Relaxed structures: Pt2AuZn3

Films of Pt2AuZn3 with (110) faces were cut to different thicknesses. Each has the bulk's composition, and bare surfaces. The in-plane lattice was held at the bulk's, and all atoms relaxed.

Pt2AuZn3 (P4/mmm), relaxed in r2SCAN:
{"group": "P4/mmm", "cell": {"a": 2.871, "c": 10.683}, "sites": [["Au", "1a", 0, 0, 0], ["Pt", "2g", 0, 0, 0.3378], ["Zn", "1d", 0.5, 0.5, 0.5], ["Zn", "2h", 0.5, 0.5, 0.1797]]}

The (110) surface of Pt2AuZn3 (P4/mmm), 4.0 Å film, relaxed in r2SCAN:
12
Lattice="10.6842 0 0 0 4.0597 0 0 0 15.0078" pbc="T T F"
Zn 5.342 0 6.256
Zn 2.027 0 6.467
Zn 8.657 0 6.467
Au 0 2.03 6.546
Pt 3.736 2.03 6.568
Pt 6.948 2.03 6.568
Pt 3.736 0 8.44
Pt 6.948 0 8.44
Au 0 0 8.462
Zn 2.027 2.03 8.541
Zn 8.657 2.03 8.541
Zn 5.342 2.03 8.752

The (110) surface of Pt2AuZn3 (P4/mmm), 4.0 Å film, relaxed in PBEsol:
12
Lattice="10.7 0 0 0 4.024 0 0 0 15.0078" pbc="T T F"
Zn 5.35 0 6.266
Zn 1.998 0 6.468
Zn 8.702 0 6.468
Au 0 2.012 6.552
Pt 3.73 2.012 6.585
Pt 6.97 2.012 6.585
Pt 3.73 0 8.423
Pt 6.97 0 8.423
Au 0 0 8.455
Zn 1.998 2.012 8.54
Zn 8.702 2.012 8.54
Zn 5.35 2.012 8.742

The (110) surface of Pt2AuZn3 (P4/mmm), 6.0 Å film, relaxed in r2SCAN:
18
Lattice="10.6842 0 0 0 4.0597 0 0 0 17.0156" pbc="T T F"
Zn 1.914 0 6.37
Zn 5.342 0 6.423
Zn 8.77 0 6.37
Au 0 2.03 6.492
Pt 3.574 2.03 6.617
Pt 7.11 2.03 6.617
Au 0 0 8.508
Pt 3.589 0 8.508
Pt 7.096 0 8.508
Zn 1.847 2.03 8.508
Zn 5.342 2.03 8.508
Zn 8.837 2.03 8.508
Pt 3.574 2.03 10.399
Pt 7.11 2.03 10.399
Au 0 2.03 10.523
Zn 1.914 0 10.645
Zn 5.342 0 10.592
Zn 8.77 0 10.645

The (110) surface of Pt2AuZn3 (P4/mmm), 6.0 Å film, relaxed in PBEsol:
18
Lattice="10.7 0 0 0 4.024 0 0 0 17.0156" pbc="T T F"
Zn 1.906 0 6.396
Zn 5.35 0 6.435
Zn 8.794 0 6.396
Au 0 2.012 6.517
Pt 3.583 2.012 6.628
Pt 7.117 2.012 6.628
Au 0 0 8.508
Pt 3.593 0 8.508
Pt 7.107 0 8.508
Zn 1.845 2.012 8.508
Zn 5.35 2.012 8.508
Zn 8.855 2.012 8.508
Pt 3.583 2.012 10.387
Pt 7.117 2.012 10.387
Au 0 2.012 10.499
Zn 1.906 0 10.62
Zn 5.35 0 10.581
Zn 8.794 0 10.62

The (110) surface of Pt2AuZn3 (P4/mmm), 8.0 Å film, relaxed in r2SCAN:
24
Lattice="10.6842 0 0 0 4.0597 0 0 0 19.0234" pbc="T T F"
Zn 1.94 0 6.346
Zn 8.744 0 6.346
Zn 5.342 0 6.395
Au 0 2.03 6.463
Pt 3.605 2.03 6.592
Pt 7.079 2.03 6.592
Au 0 0 8.503
Pt 3.582 0 8.526
Pt 7.102 0 8.526
Zn 1.872 2.03 8.471
Zn 5.342 2.03 8.515
Zn 8.813 2.03 8.471
Zn 5.342 0 10.508
Au 0 2.03 10.52
Pt 3.582 2.03 10.498
Pt 7.102 2.03 10.498
Zn 1.872 0 10.552
Zn 8.813 0 10.552
Pt 3.605 0 12.432
Pt 7.079 0 12.432
Au 0 0 12.56
Zn 5.342 2.03 12.629
Zn 1.94 2.03 12.678
Zn 8.744 2.03 12.678

The (110) surface of Pt2AuZn3 (P4/mmm), 8.0 Å film, relaxed in PBEsol:
24
Lattice="10.7 0 0 0 4.024 0 0 0 19.0234" pbc="T T F"
Zn 1.931 0 6.373
Zn 5.35 0 6.406
Zn 8.769 0 6.373
Au 0 2.012 6.505
Pt 3.614 2.012 6.609
Pt 7.086 2.012 6.609
Au 0 0 8.516
Pt 3.591 0 8.531
Pt 7.109 0 8.531
Zn 1.873 2.012 8.481
Zn 5.35 2.012 8.522
Zn 8.827 2.012 8.481
Zn 1.873 0 10.543
Zn 5.35 0 10.502
Zn 8.827 0 10.543
Au 0 2.012 10.508
Pt 3.591 2.012 10.493
Pt 7.109 2.012 10.493
Pt 3.614 0 12.414
Pt 7.086 0 12.414
Au 0 0 12.518
Zn 5.35 2.012 12.618
Zn 1.931 2.012 12.65
Zn 8.769 2.012 12.65
